Relaxed structures: Y2Ni4AlSi3

One point defect at a time was put into Y2Ni4AlSi3: Si vacancy (4-fold site); Al-on-Si antisite (4-fold site); Al-on-Y antisite. The perfect cell has 30 atoms. Its lattice was held, and the atoms relaxed.

A neutral Si vacancy (4-fold site) in Y2Ni4AlSi3 (P-4m2), 30-atom cell, relaxed in r2SCAN:
{"group": "C222", "cell": {"a": 5.57, "b": 16.711, "c": 9.651}, "sites": [["Al", "2c", 0, 0.5, 0.5], ["Al", "4h", 0, 0.1681, 0.5], ["Ni", "2a", 0, 0, 0], ["Ni", "2b", 0, 0.5, 0], ["Ni", "4g", 0, 0.1656, 0], ["Ni", "4g", 0, 0.335, 0], ["Ni", "4k", 0.25, 0.25, 0.3616], ["Ni", "8l", 0.2487, 0.0838, 0.6348], ["Si", "4h", 0, 0.3322, 0.5], ["Si", "4k", 0.25, 0.25, 0.1232], ["Si", "8l", 0.2487, 0.0824, 0.8726], ["Y", "4k", 0.25, 0.25, 0.7553], ["Y", "8l", 0.2487, 0.4163, 0.2461]]}

A neutral Si vacancy (4-fold site) in Y2Ni4AlSi3 (P-4m2), 30-atom cell, relaxed in PBEsol:
{"group": "C222", "cell": {"a": 5.543, "b": 16.63, "c": 9.598}, "sites": [["Al", "2c", 0, 0.5, 0.5], ["Al", "4h", 0, 0.1674, 0.5], ["Ni", "2a", 0, 0, 0], ["Ni", "2b", 0, 0.5, 0], ["Ni", "4g", 0, 0.1658, 0], ["Ni", "4g", 0, 0.3347, 0], ["Ni", "4k", 0.25, 0.25, 0.3624], ["Ni", "8l", 0.2464, 0.0828, 0.6348], ["Si", "4h", 0, 0.3329, 0.5], ["Si", "4k", 0.25, 0.25, 0.1245], ["Si", "8l", 0.2487, 0.0826, 0.8723], ["Y", "4k", 0.25, 0.25, 0.755], ["Y", "8l", 0.2481, 0.4163, 0.2451]]}

A neutral Al-on-Si antisite (4-fold site) in Y2Ni4AlSi3 (P-4m2), 30-atom cell, relaxed in r2SCAN:
{"group": "C222", "cell": {"a": 5.57, "b": 16.711, "c": 9.651}, "sites": [["Al", "2c", 0, 0.5, 0.5], ["Al", "2d", 0, 0, 0.5], ["Al", "4h", 0, 0.1664, 0.5], ["Ni", "2a", 0, 0, 0], ["Ni", "2b", 0, 0.5, 0], ["Ni", "4g", 0, 0.167, 0], ["Ni", "4g", 0, 0.3334, 0], ["Ni", "4k", 0.25, 0.25, 0.3628], ["Ni", "8l", 0.2425, 0.4138, 0.6395], ["Si", "4h", 0, 0.3321, 0.5], ["Si", "4k", 0.25, 0.25, 0.1258], ["Si", "8l", 0.2493, 0.0832, 0.8747], ["Y", "4k", 0.25, 0.25, 0.7539], ["Y", "8l", 0.2495, 0.4164, 0.2447]]}

A neutral Al-on-Si antisite (4-fold site) in Y2Ni4AlSi3 (P-4m2), 30-atom cell, relaxed in PBEsol:
{"group": "C222", "cell": {"a": 5.543, "b": 16.63, "c": 9.598}, "sites": [["Al", "2c", 0, 0.5, 0.5], ["Al", "2d", 0, 0, 0.5], ["Al", "4h", 0, 0.1664, 0.5], ["Ni", "2a", 0, 0, 0], ["Ni", "2b", 0, 0.5, 0], ["Ni", "4g", 0, 0.167, 0], ["Ni", "4g", 0, 0.3334, 0], ["Ni", "4k", 0.25, 0.25, 0.3628], ["Ni", "8l", 0.2422, 0.4138, 0.6395], ["Si", "4h", 0, 0.332, 0.5], ["Si", "4k", 0.25, 0.25, 0.1264], ["Si", "8l", 0.2491, 0.0832, 0.8742], ["Y", "4k", 0.25, 0.25, 0.7544], ["Y", "8l", 0.2492, 0.4163, 0.2438]]}

A neutral Al-on-Y antisite in Y2Ni4AlSi3 (P-4m2), 30-atom cell, relaxed in r2SCAN:
30
Lattice="3.9389 3.9389 0 -7.8778 3.9389 0 0 0 9.6509" pbc="T T T"
Ni -3.939 3.939 0.022
Ni -1.969 5.908 0.009
Ni -0.011 0.035 0.058
Ni -1.938 1.965 0.056
Ni 1.938 1.974 0.056
Ni 0.011 3.904 0.058
Si -5.904 3.924 1.232
Si -1.973 3.954 1.232
Si 1.969 3.939 1.255
Al 0 1.969 1.84
Y -3.939 1.976 2.399
Y -3.939 5.902 2.399
Ni -1.905 3.898 3.509
Ni 1.969 3.939 3.513
Ni -5.973 3.98 3.509
Al -1.919 1.957 4.818
Al 1.919 1.982 4.818
Si -3.939 3.939 4.817
Al -1.969 5.908 4.817
Si 0.013 3.943 4.859
Si 3.926 3.934 4.859
Ni -3.935 1.985 6.149
Ni -3.943 5.893 6.149
Ni 0 1.969 6.173
Y -5.902 3.933 7.294
Y -1.976 3.944 7.294
Y 1.969 3.939 7.275
Si 0 1.969 8.417
Si -3.949 5.916 8.462
Si 0.01 5.901 8.462

A neutral Al-on-Y antisite in Y2Ni4AlSi3 (P-4m2), 30-atom cell, relaxed in PBEsol:
30
Lattice="3.9197 3.9197 0 -7.8394 3.9197 0 0 0 9.5977" pbc="T T T"
Ni -3.92 3.92 0.012
Ni -0.007 0.039 0.056
Ni -1.923 1.959 0.054
Ni 1.923 1.961 0.054
Ni 0.007 3.881 0.056
Si -5.869 3.898 1.22
Si -1.971 3.942 1.22
Si 1.96 3.92 1.238
Al 0 1.96 1.99
Y -3.919 1.969 2.373
Y -3.921 5.871 2.373
Ni -1.883 3.868 3.477
Ni 1.96 3.92 3.479
Ni -5.957 3.971 3.477
Al -1.917 1.944 4.794
Al 1.917 1.975 4.794
Si -3.92 3.92 4.775
Si 0.016 3.924 4.833
Si 3.904 3.915 4.833
Al -1.96 5.88 4.776
Ni -3.919 1.98 6.113
Ni 0 1.96 6.138
Ni -3.92 5.859 6.113
Y 1.96 3.92 7.236
Y -5.872 3.912 7.253
Y -1.967 3.927 7.253
Si 0 1.96 8.365
Si -3.935 5.892 8.41
Si 0.016 5.867 8.41
Ni -1.96 5.88 9.596
